Relaxed structures: InMnF3

In InMnF3, every F atom was replaced by H, Cl or Br. Each began in the structure of InMnF3, and the atoms and the lattice relaxed within its symmetry.

InMnF3 (R3m), spin-polarized, relaxed in PBEsol (GPAW):
{"group": "R3m", "cell": {"a": 6.018, "c": 7.28}, "sites": [["F", "9b", 0.1756, 0.3511, 0.3628], ["In", "3a", 0, 0, 0.9742], ["Mn", "3a", 0, 0, 0.5027]]}
